Relaxed structures: RuCoSi2

Films of RuCoSi2 were cut with (001) or (100) faces. Each has the bulk's composition, and bare surfaces. The in-plane lattice was held at the bulk's, and all atoms relaxed.

The (001) surface of RuCoSi2 (P21), 9.1 Å film, relaxed in PBEsol (VASP):
16
Lattice="4.5606 0 0 0 4.5605 0 0 0 20.8146" pbc="T T F"
Ru 2.983 1.779 6.623
Si 3.798 4.056 6.739
Si 0.724 1.872 7.355
Co 1.528 4.11 7.543
Co 3.969 0.468 8.825
Si 3.002 2.703 8.796
Si 1.59 0.394 9.641
Ru 0.649 2.781 9.758
Ru 2.93 1.73 11.057
Si 3.871 4.117 11.174
Si 0.721 1.808 12.019
Co 1.689 4.043 11.99
Co 3.808 0.401 13.272
Si 3.004 2.639 13.46
Si 1.518 0.454 14.076
Ru 0.702 2.732 14.192

The (100) surface of RuCoSi2 (P21), 9.1 Å film, relaxed in PBEsol (VASP):
16
Lattice="4.5606 0 0 0 4.5666 0 0 0 21.2724" pbc="T T F"
Ru 0.593 3.021 6.724
Si 2.926 3.798 6.668
Si 3.871 1.415 7.801
Co 1.661 0.641 7.953
Si 1.534 3.041 8.804
Co 3.933 3.975 8.921
Ru 2.967 1.655 10.071
Si 0.757 0.736 10.194
Si 3.037 3.88 11.078
Ru 0.687 2.961 11.201
Co 1.652 0.641 12.352
Si 3.814 1.575 12.469
Co 3.942 3.975 13.32
Si 1.59 3.201 13.472
Ru 2.873 1.595 14.548
Si 0.646 0.818 14.605
